Crystal record: Sn3N4 (P63/m)

Sn3N4 was modelled from Si3N4 (P63/m) by replacing Si by Sn.

How was it computed?
PBEsol: plane-wave DFT (our DFT code), gave the structure
HSE06@PBE: hybrid DFT (GPAW), at the PBEsol geometry
PET-OMAD-S: machine-learned potential, relaxed for itself

Computing times, on virtual CPUs of a shared Intel Xeon (Granite Rapids) server
Method | k-points | One run
PBEsol (our DFT code) | 4×4×8 | 78 s on 1 CPU
r2SCAN (our DFT code) | 4×4×8 | 43 s on 1 CPU
HSE06@PBE (GPAW) | 2×2×4 | not given
PET-OMAD-S | n/a | under 1 s on 1 CPU
One run is the wall time to compute the 14-atom cell from scratch, at fixed geometry with those k-points, plus any analysis of its bands, orbitals and charges, which differs between methods.

Where are the atoms?
{"space_group": "P63/m (No. 176)", "abc_angstrom": [8.832, 8.832, 3.436], "angles": [90, 90, 120], "sites": [["N", "2d", 0.6667, 0.3333, 0.25], ["N", "6h", 0.0121, 0.3291, 0.25], ["Sn", "6h", 0.4081, 0.2532, 0.25]]}

Sn has 4 N at 2.02 to 2.06 Å.

What does the calculation predict?
Property | Method and value
Band gap (eV) | PBEsol gives 0.10, HSE06@PBE gives 1.31
Formation energy (eV/atom) | PBEsol gives 0.224, PET-OMAD-S gives 0.200
Volume per atom (Å³) | PBEsol gives 16.58, PET-OMAD-S gives 16.59
Bulk modulus (GPa) | PBEsol gives 115
Shear modulus (GPa) | PBEsol gives 31

The PBEsol gap is so narrow that the bands may be crossed or inverted. In VASP, PBEsol gives a formation energy of 0.184 eV/atom. Local-orbital LDA in the program CP2K disagrees on the formation energy, giving −0.006 eV/atom.

What has been measured?
A sample of this composition has been made, with a cell that fits Fd-3m (Shemkunas et al., 2002).

What is known of its stability?
At 0 K, PBEsol finds no imaginary vibration at the zone centre, though PET-OMAD-S finds it unstable against strain. In PBEsol it is unstable against its elements.